Relaxed structures: CoNi3

In CoNi3, every Ni atom was replaced by Mn, Pd or Pt. Each began in the structure of CoNi3, and the atoms and the lattice relaxed within its symmetry.

CoNi3 (P4/nmm), spin-polarized, relaxed in r2SCAN:
{"group": "P4/nmm", "origin": 2, "cell": {"a": 2.461, "c": 13.953}, "sites": [["Co", "2c", 0.25, 0.25, 0.9378], ["Ni", "2c", 0.25, 0.25, 0.1877], ["Ni", "2c", 0.25, 0.25, 0.4377], ["Ni", "2c", 0.25, 0.25, 0.6865]]}

CoPd3 (P4/nmm), spin-polarized, relaxed in PBEsol:
{"group": "P4/nmm", "origin": 2, "cell": {"a": 2.68, "c": 15.142}, "sites": [["Co", "2c", 0.25, 0.25, 0.951], ["Pd", "2c", 0.25, 0.25, 0.167], ["Pd", "2c", 0.25, 0.25, 0.4337], ["Pd", "2c", 0.25, 0.25, 0.6992]]}

CoPd3 (P4/nmm), spin-polarized, relaxed in r2SCAN:
{"group": "P4/nmm", "origin": 2, "cell": {"a": 2.752, "c": 14.795}, "sites": [["Co", "2c", 0.25, 0.25, 0.9544], ["Pd", "2c", 0.25, 0.25, 0.164], ["Pd", "2c", 0.25, 0.25, 0.4336], ["Pd", "2c", 0.25, 0.25, 0.7002]]}

CoPt3 (P4/nmm), spin-polarized, relaxed in r2SCAN (doubtful):
{"group": "P4/nmm", "origin": 2, "cell": {"a": 2.751, "c": 15.097}, "sites": [["Co", "2c", 0.25, 0.25, 0.9534], ["Pt", "2c", 0.25, 0.25, 0.1639], ["Pt", "2c", 0.25, 0.25, 0.4335], ["Pt", "2c", 0.25, 0.25, 0.7]]}

CoPt3 (P4/nmm), spin-polarized, relaxed in HSE06 (doubtful):
{"group": "P4/nmm", "origin": 2, "cell": {"a": 2.826, "c": 14.486}, "sites": [["Co", "2c", 0.25, 0.25, 0.9504], ["Pt", "2c", 0.25, 0.25, 0.1639], ["Pt", "2c", 0.25, 0.25, 0.4338], ["Pt", "2c", 0.25, 0.25, 0.6992]]}

CoPd3 (P4/nmm), held on the lattice of CoNi3, spin-polarized, relaxed in PBEsol:
{"group": "P4/nmm", "origin": 2, "cell": {"a": 2.447, "c": 13.873}, "sites": [["Co", "2c", 0.25, 0.25, 0.9511], ["Pd", "2c", 0.25, 0.25, 0.167], ["Pd", "2c", 0.25, 0.25, 0.4335], ["Pd", "2c", 0.25, 0.25, 0.6996]]}

CoPd3 (P4/nmm), held on the lattice of CoNi3, spin-polarized, relaxed in r2SCAN (doubtful):
{"group": "P4/nmm", "origin": 2, "cell": {"a": 2.462, "c": 13.949}, "sites": [["Co", "2c", 0.25, 0.25, 0.951], ["Pd", "2c", 0.25, 0.25, 0.1668], ["Pd", "2c", 0.25, 0.25, 0.4335], ["Pd", "2c", 0.25, 0.25, 0.6997]]}

CoPd3 (P4/nmm), held on the lattice of CoNi3, spin-polarized, relaxed in HSE06 (doubtful):
{"group": "P4/nmm", "origin": 2, "cell": {"a": 2.51, "c": 14.024}, "sites": [["Co", "2c", 0.25, 0.25, 0.9524], ["Pd", "2c", 0.25, 0.25, 0.1665], ["Pd", "2c", 0.25, 0.25, 0.4341], ["Pd", "2c", 0.25, 0.25, 0.6991]]}
